Relaxed structures: Mg2OS

Biaxial strain was applied to Mg2OS in the (001) plane. Positive strain is tensile. Indices refer to the conventional cell of the ordered crystal (Pmmn). The atoms and the rest of the lattice relaxed, so that the only stress is the imposed one.

Mg2OS (Pmmn), relaxed in r2SCAN+D3(BJ) (VASP):
{"group": "Pmmn", "origin": 2, "cell": {"a": 3.492, "b": 3.971, "c": 7.808}, "sites": [["Mg", "2a", 0.25, 0.25, 0.841], ["Mg", "2b", 0.25, 0.75, 0.5591], ["O", "2a", 0.25, 0.25, 0.582], ["S", "2a", 0.25, 0.25, 0.1639]]}

Mg2OS (Pmmn), -0.8% biaxial strain in the (001) plane, relaxed in r2SCAN (VASP):
{"group": "Pmmn", "origin": 2, "cell": {"a": 3.49, "b": 3.955, "c": 7.897}, "sites": [["Mg", "2a", 0.25, 0.25, 0.8403], ["Mg", "2b", 0.25, 0.75, 0.5591], ["O", "2a", 0.25, 0.25, 0.5821], ["S", "2a", 0.25, 0.25, 0.1633]]}

Mg2OS (Pmmn), -0.8% biaxial strain in the (001) plane, relaxed in PBEsol (Quantum ESPRESSO):
{"group": "Pmmn", "origin": 2, "cell": {"a": 3.488, "b": 3.97, "c": 7.877}, "sites": [["Mg", "2a", 0.25, 0.25, 0.8414], ["Mg", "2b", 0.25, 0.75, 0.5598], ["O", "2a", 0.25, 0.25, 0.5825], ["S", "2a", 0.25, 0.25, 0.1638]]}

Mg2OS (Pmmn), -0.8% biaxial strain in the (001) plane, relaxed in r2SCAN+D3(BJ) (VASP):
{"group": "Pmmn", "origin": 2, "cell": {"a": 3.465, "b": 3.94, "c": 7.847}, "sites": [["Mg", "2a", 0.25, 0.25, 0.8409], ["Mg", "2b", 0.25, 0.75, 0.56], ["O", "2a", 0.25, 0.25, 0.5824], ["S", "2a", 0.25, 0.25, 0.1635]]}

Mg2OS (Pmmn), +0.8% biaxial strain in the (001) plane, relaxed in r2SCAN (VASP):
{"group": "Pmmn", "origin": 2, "cell": {"a": 3.547, "b": 4.018, "c": 7.817}, "sites": [["Mg", "2a", 0.25, 0.25, 0.8406], ["Mg", "2b", 0.25, 0.75, 0.5571], ["O", "2a", 0.25, 0.25, 0.5812], ["S", "2a", 0.25, 0.25, 0.164]]}

Mg2OS (Pmmn), +0.8% biaxial strain in the (001) plane, relaxed in PBEsol (Quantum ESPRESSO):
{"group": "Pmmn", "origin": 2, "cell": {"a": 3.544, "b": 4.034, "c": 7.796}, "sites": [["Mg", "2a", 0.25, 0.25, 0.8417], ["Mg", "2b", 0.25, 0.75, 0.5576], ["O", "2a", 0.25, 0.25, 0.5815], ["S", "2a", 0.25, 0.25, 0.1647]]}

Mg2OS (Pmmn), +0.8% biaxial strain in the (001) plane, relaxed in r2SCAN+D3(BJ) (VASP):
{"group": "Pmmn", "origin": 2, "cell": {"a": 3.52, "b": 4.003, "c": 7.77}, "sites": [["Mg", "2a", 0.25, 0.25, 0.8412], ["Mg", "2b", 0.25, 0.75, 0.558], ["O", "2a", 0.25, 0.25, 0.5815], ["S", "2a", 0.25, 0.25, 0.1643]]}

Mg2OS (Pmmn), +1.6% biaxial strain in the (001) plane, relaxed in r2SCAN (VASP):
{"group": "Pmmn", "origin": 2, "cell": {"a": 3.575, "b": 4.05, "c": 7.779}, "sites": [["Mg", "2a", 0.25, 0.25, 0.8406], ["Mg", "2b", 0.25, 0.75, 0.556], ["O", "2a", 0.25, 0.25, 0.5806], ["S", "2a", 0.25, 0.25, 0.1644]]}

Mg2OS (Pmmn), +1.6% biaxial strain in the (001) plane, relaxed in PBEsol (Quantum ESPRESSO):
{"group": "Pmmn", "origin": 2, "cell": {"a": 3.572, "b": 4.066, "c": 7.758}, "sites": [["Mg", "2a", 0.25, 0.25, 0.8418], ["Mg", "2b", 0.25, 0.75, 0.5565], ["O", "2a", 0.25, 0.25, 0.581], ["S", "2a", 0.25, 0.25, 0.1652]]}

Mg2OS (Pmmn), +1.6% biaxial strain in the (001) plane, relaxed in r2SCAN+D3(BJ) (VASP):
{"group": "Pmmn", "origin": 2, "cell": {"a": 3.548, "b": 4.035, "c": 7.734}, "sites": [["Mg", "2a", 0.25, 0.25, 0.8414], ["Mg", "2b", 0.25, 0.75, 0.557], ["O", "2a", 0.25, 0.25, 0.5811], ["S", "2a", 0.25, 0.25, 0.1647]]}

Mg2OS (Pmmn), +1.6% biaxial strain in the (001) plane, other dimensions held, relaxed in r2SCAN (VASP):
{"group": "Pmmn", "origin": 2, "cell": {"a": 3.575, "b": 4.05, "c": 7.856}, "sites": [["Mg", "2a", 0.25, 0.25, 0.8401], ["Mg", "2b", 0.25, 0.75, 0.5561], ["O", "2a", 0.25, 0.25, 0.5808], ["S", "2a", 0.25, 0.25, 0.1638]]}

Mg2OS (Pmmn), +1.6% biaxial strain in the (001) plane, other dimensions held, relaxed in PBEsol (Quantum ESPRESSO):
{"group": "Pmmn", "origin": 2, "cell": {"a": 3.572, "b": 4.066, "c": 7.836}, "sites": [["Mg", "2a", 0.25, 0.25, 0.8411], ["Mg", "2b", 0.25, 0.75, 0.5567], ["O", "2a", 0.25, 0.25, 0.5811], ["S", "2a", 0.25, 0.25, 0.1645]]}

Mg2OS (Pmmn), +1.6% biaxial strain in the (001) plane, other dimensions held, relaxed in r2SCAN+D3(BJ) (VASP):
{"group": "Pmmn", "origin": 2, "cell": {"a": 3.548, "b": 4.035, "c": 7.808}, "sites": [["Mg", "2a", 0.25, 0.25, 0.8406], ["Mg", "2b", 0.25, 0.75, 0.5571], ["O", "2a", 0.25, 0.25, 0.5811], ["S", "2a", 0.25, 0.25, 0.1641]]}
